Relaxed structures: KLa2NbO6

In KLa2NbO6, every La atom was replaced by Sc, Y or Bi. Each began in the structure of KLa2NbO6, and the atoms and the lattice relaxed within its symmetry.

KLa2NbO6 (C2/m), relaxed in HSE06:
{"group": "C2/m", "cell": {"a": 12.743, "b": 5.779, "c": 8.904, "beta": 106.11}, "sites": [["K", "4i", 0.1155, 0, 0.4825], ["La", "4i", 0.0885, 0.5, 0.206], ["La", "4i", 0.1298, 0, 0.9284], ["Nb", "4i", 0.1594, 0.5, 0.7042], ["O", "4g", 0, 0.2527, 0], ["O", "4i", 0.177, 0.5, 0.5081], ["O", "8j", 0.0498, 0.2715, 0.7083], ["O", "8j", 0.2373, 0.23, 0.1689]]}

KLa2NbO6 (C2/m), relaxed in r2SCAN+rVV10+SOC:
{"group": "C2/m", "cell": {"a": 12.716, "b": 5.767, "c": 8.853, "beta": 106.1}, "sites": [["K", "4i", 0.1146, 0, 0.481], ["La", "4i", 0.0902, 0.5, 0.2075], ["La", "4i", 0.13, 0, 0.9276], ["Nb", "4i", 0.1584, 0.5, 0.7018], ["O", "4g", 0, 0.2522, 0], ["O", "4i", 0.1782, 0.5, 0.5044], ["O", "8j", 0.0483, 0.2693, 0.7041], ["O", "8j", 0.2376, 0.2311, 0.1692]]}

KLa2NbO6 (C2/m), relaxed in PBE0:
{"group": "C2/m", "cell": {"a": 12.743, "b": 5.78, "c": 8.902, "beta": 106.11}, "sites": [["K", "4i", 0.1154, 0, 0.4824], ["La", "4i", 0.0886, 0.5, 0.2061], ["La", "4i", 0.1298, 0, 0.9283], ["Nb", "4i", 0.1594, 0.5, 0.7041], ["O", "4g", 0, 0.2526, 0], ["O", "4i", 0.1771, 0.5, 0.508], ["O", "8j", 0.0498, 0.2715, 0.708], ["O", "8j", 0.2373, 0.2299, 0.1689]]}

KSc2NbO6 (C2/m), unstable to distortion according to a learned potential, relaxed in HSE06:
{"group": "C2/m", "cell": {"a": 12.164, "b": 5.357, "c": 8.099, "beta": 107.61}, "sites": [["K", "4i", 0.1171, 0, 0.4721], ["Nb", "4i", 0.1657, 0.5, 0.7086], ["O", "4g", 0, 0.2485, 0], ["O", "4i", 0.1612, 0.5, 0.4793], ["O", "8j", 0.0554, 0.2588, 0.7299], ["O", "8j", 0.2169, 0.2401, 0.1642], ["Sc", "4i", 0.0806, 0.5, 0.1945], ["Sc", "4i", 0.1161, 0, 0.9453]]}

KSc2NbO6 (C2/m), unstable to distortion according to a learned potential, relaxed in PBEsol:
{"group": "C2/m", "cell": {"a": 12.046, "b": 5.33, "c": 8.076, "beta": 107.31}, "sites": [["K", "4i", 0.1175, 0, 0.4736], ["Nb", "4i", 0.165, 0.5, 0.7082], ["O", "4g", 0, 0.2479, 0], ["O", "4i", 0.162, 0.5, 0.4778], ["O", "8j", 0.0522, 0.257, 0.7276], ["O", "8j", 0.2181, 0.2432, 0.1624], ["Sc", "4i", 0.0808, 0.5, 0.1944], ["Sc", "4i", 0.1173, 0, 0.9434]]}

KSc2NbO6 (C2/m), unstable to distortion according to a learned potential, relaxed in r2SCAN+rVV10+SOC:
{"group": "C2/m", "cell": {"a": 12.026, "b": 5.338, "c": 8.075, "beta": 106.97}, "sites": [["K", "4i", 0.117, 0, 0.473], ["Nb", "4i", 0.1646, 0.5, 0.7069], ["O", "4g", 0, 0.2478, 0], ["O", "4i", 0.1629, 0.5, 0.477], ["O", "8j", 0.0516, 0.2573, 0.7255], ["O", "8j", 0.2193, 0.2433, 0.162], ["Sc", "4i", 0.0817, 0.5, 0.1942], ["Sc", "4i", 0.1182, 0, 0.9416]]}

KY2NbO6 (C2/m), relaxed in PBEsol:
{"group": "C2/m", "cell": {"a": 12.179, "b": 5.522, "c": 8.459, "beta": 105.67}, "sites": [["K", "4i", 0.1161, 0, 0.4771], ["Nb", "4i", 0.1594, 0.5, 0.7033], ["O", "4g", 0, 0.2493, 0], ["O", "4i", 0.1701, 0.5, 0.4904], ["O", "8j", 0.0468, 0.2622, 0.7132], ["O", "8j", 0.2316, 0.2394, 0.1637], ["Y", "4i", 0.0864, 0.5, 0.1983], ["Y", "4i", 0.1275, 0, 0.9319]]}

KY2NbO6 (C2/m), relaxed in r2SCAN+rVV10+SOC:
{"group": "C2/m", "cell": {"a": 12.211, "b": 5.541, "c": 8.455, "beta": 105.56}, "sites": [["K", "4i", 0.1156, 0, 0.4762], ["Nb", "4i", 0.1592, 0.5, 0.702], ["O", "4g", 0, 0.2493, 0], ["O", "4i", 0.1708, 0.5, 0.4894], ["O", "8j", 0.047, 0.2626, 0.7116], ["O", "8j", 0.232, 0.2389, 0.1646], ["Y", "4i", 0.0869, 0.5, 0.1991], ["Y", "4i", 0.1276, 0, 0.9315]]}

KBi2NbO6 (C2/m), relaxed in HSE06 (doubtful: two programs disagree under PBEsol):
{"group": "C2/m", "cell": {"a": 12.708, "b": 5.636, "c": 9.577, "beta": 108.16}, "sites": [["Bi", "4i", 0.0804, 0.5, 0.185], ["Bi", "4i", 0.1301, 0, 0.9155], ["K", "4i", 0.1228, 0, 0.477], ["Nb", "4i", 0.1597, 0.5, 0.7294], ["O", "4g", 0, 0.2679, 0], ["O", "4i", 0.1786, 0.5, 0.5524], ["O", "8j", 0.0404, 0.267, 0.7323], ["O", "8j", 0.2439, 0.2391, 0.1534]]}

KBi2NbO6 (C2/m), relaxed in PBEsol (doubtful: two programs disagree under PBEsol):
{"group": "C2/m", "cell": {"a": 12.578, "b": 5.648, "c": 9.076, "beta": 107.28}, "sites": [["Bi", "4i", 0.085, 0.5, 0.1975], ["Bi", "4i", 0.1299, 0, 0.9234], ["K", "4i", 0.1194, 0, 0.4823], ["Nb", "4i", 0.1598, 0.5, 0.7156], ["O", "4g", 0, 0.2604, 0], ["O", "4i", 0.1769, 0.5, 0.525], ["O", "8j", 0.0437, 0.265, 0.719], ["O", "8j", 0.2375, 0.2366, 0.16]]}

KBi2NbO6 (C2/m), relaxed in r2SCAN (doubtful: two programs disagree under PBEsol):
{"group": "C2/m", "cell": {"a": 12.685, "b": 5.658, "c": 9.217, "beta": 107.72}, "sites": [["Bi", "4i", 0.0831, 0.5, 0.1946], ["Bi", "4i", 0.1286, 0, 0.9183], ["K", "4i", 0.1207, 0, 0.4839], ["Nb", "4i", 0.1604, 0.5, 0.7193], ["O", "4g", 0, 0.2638, 0], ["O", "4i", 0.1772, 0.5, 0.5323], ["O", "8j", 0.0423, 0.2654, 0.7226], ["O", "8j", 0.2404, 0.2385, 0.1596]]}

KBi2NbO6 (C2/m), relaxed in r2SCAN+rVV10+SOC:
{"group": "C2/m", "cell": {"a": 12.67, "b": 5.643, "c": 9.115, "beta": 107.86}, "sites": [["Bi", "4i", 0.0842, 0.5, 0.1968], ["Bi", "4i", 0.1278, 0, 0.9166], ["K", "4i", 0.1209, 0, 0.485], ["Nb", "4i", 0.1602, 0.5, 0.7168], ["O", "4g", 0, 0.2635, 0], ["O", "4i", 0.1768, 0.5, 0.5277], ["O", "8j", 0.0417, 0.2646, 0.7196], ["O", "8j", 0.2408, 0.2393, 0.1619]]}

KBi2NbO6 (C2/m), relaxed in PBE0:
{"group": "C2/m", "cell": {"a": 12.706, "b": 5.637, "c": 9.549, "beta": 108.14}, "sites": [["Bi", "4i", 0.0806, 0.5, 0.1857], ["Bi", "4i", 0.1298, 0, 0.9154], ["K", "4i", 0.1227, 0, 0.4775], ["Nb", "4i", 0.1598, 0.5, 0.7288], ["O", "4g", 0, 0.2679, 0], ["O", "4i", 0.1785, 0.5, 0.5513], ["O", "8j", 0.0405, 0.2669, 0.7317], ["O", "8j", 0.2437, 0.2392, 0.1539]]}

KY2NbO6 (C2/m), held on the lattice of KLa2NbO6, relaxed in HSE06:
{"group": "C2/m", "cell": {"a": 12.743, "b": 5.779, "c": 8.905, "beta": 106.11}, "sites": [["K", "4i", 0.1196, 0, 0.4863], ["Nb", "4i", 0.1665, 0.5, 0.718], ["O", "4g", 0, 0.2509, 0], ["O", "4i", 0.1701, 0.5, 0.5143], ["O", "8j", 0.0559, 0.2724, 0.7326], ["O", "8j", 0.2265, 0.2309, 0.1626], ["Y", "4i", 0.0756, 0.5, 0.1916], ["Y", "4i", 0.1238, 0, 0.9385]]}

KY2NbO6 (C2/m), held on the lattice of KLa2NbO6, relaxed in PBEsol:
{"group": "C2/m", "cell": {"a": 12.661, "b": 5.74, "c": 8.847, "beta": 106.14}, "sites": [["K", "4i", 0.119, 0, 0.4838], ["Nb", "4i", 0.1649, 0.5, 0.7155], ["O", "4g", 0, 0.2504, 0], ["O", "4i", 0.1689, 0.5, 0.5087], ["O", "8j", 0.0538, 0.2697, 0.7297], ["O", "8j", 0.2271, 0.2335, 0.1624], ["Y", "4i", 0.078, 0.5, 0.1926], ["Y", "4i", 0.1244, 0, 0.9376]]}

KY2NbO6 (C2/m), held on the lattice of KLa2NbO6, relaxed in r2SCAN:
{"group": "C2/m", "cell": {"a": 12.764, "b": 5.788, "c": 8.899, "beta": 106.1}, "sites": [["K", "4i", 0.1186, 0, 0.4846], ["Nb", "4i", 0.1652, 0.5, 0.7151], ["O", "4g", 0, 0.2506, 0], ["O", "4i", 0.1689, 0.5, 0.5093], ["O", "8j", 0.0549, 0.271, 0.7298], ["O", "8j", 0.227, 0.232, 0.1635], ["Y", "4i", 0.0776, 0.5, 0.1931], ["Y", "4i", 0.1241, 0, 0.9378]]}

KY2NbO6 (C2/m), held on the lattice of KLa2NbO6, relaxed in r2SCAN+rVV10+SOC:
{"group": "C2/m", "cell": {"a": 12.716, "b": 5.767, "c": 8.853, "beta": 106.1}, "sites": [["K", "4i", 0.1178, 0, 0.4827], ["Nb", "4i", 0.1642, 0.5, 0.713], ["O", "4g", 0, 0.2505, 0], ["O", "4i", 0.1685, 0.5, 0.506], ["O", "8j", 0.0539, 0.2701, 0.7274], ["O", "8j", 0.2278, 0.2329, 0.1641], ["Y", "4i", 0.0793, 0.5, 0.1943], ["Y", "4i", 0.1244, 0, 0.937]]}
